Orthorhombic MgSn2Ge3O6 from first principles

This crystal was built from MgSn5O6 (Pmm2; itself made from SnO by substitution) by replacing 60% of the Sn by Ge in an ordered pattern.

The geometry is from r2SCAN+rVV10 (our DFT code, 500 eV cutoff) under symmetry constraints. Single-point runs followed with the hybrid HSEsol (our DFT code). Values from rVV10 (our DFT code) follow a separate relaxation.

Computing times, on virtual CPUs of a shared Intel Xeon (Granite Rapids) server
Method | k-points | One run
r2SCAN+rVV10 (our DFT code) | 7×2×5 | 2.8 min on 1 CPU
r2SCAN+rVV10 (VASP) | 7×2×5 | not given
rVV10 (our DFT code) | 7×2×5 | 91 s on 1 CPU
r2SCAN (our DFT code) | 7×2×5 | 89 s on 1 CPU
HSEsol (our DFT code) | 4×1×3 | 60 s on 2 CPUs
One run is the wall time to compute the 12-atom cell from scratch, at fixed geometry with those k-points, plus any analysis of its bands, orbitals and charges, which differs between methods.

A machine-learned potential finds that this structure, once disturbed, distorts and gains at least 38 meV per atom.

The crystal is orthorhombic (Pmm2). Its primitive cell in extended XYZ format, in Å:
12
Lattice="3.5285 0 0 0 11.4965 0 0 0 4.5282" pbc="T T T"
O 1.764 1.911 4.506
O 0 0 0.093
O 1.764 5.748 4.214
O 0 3.8 0.087
O 1.764 9.585 4.506
O 0 7.697 0.087
Mg 0 5.748 0.463
Ge 1.764 0 3.593
Ge 1.764 3.731 3.562
Ge 1.764 7.766 3.562
Sn 0 1.92 1.249
Sn 0 9.576 1.249

Mg has 4 O at 1.93 to 1.98 Å; Sn has 4 O at 2.17 to 2.24 Å; Ge has 4 O at 2.04 to 2.12 Å.

Property | r2SCAN+rVV10 | HSEsol | rVV10
Band gap (eV) | 0.96 | 1.33 | 1.17
Formation energy (eV/atom) | −1.433 | n/a | −1.483
Volume per atom (Å³) | 15.31 | n/a | 16.72
Harmonic-mean electron mass (m_e) | 0.524 | n/a | 0.752
Harmonic-mean hole mass (m_e) | 0.77 | n/a | 0.88

In r2SCAN+rVV10 the gap is indirect; the valence edge is mainly O p, Ge s and Sn s; the conduction edge is mainly Ge p and Sn p.

At 0 K, rVV10 finds it unstable, with imaginary vibration at the zone centre (down to 131i cm⁻¹).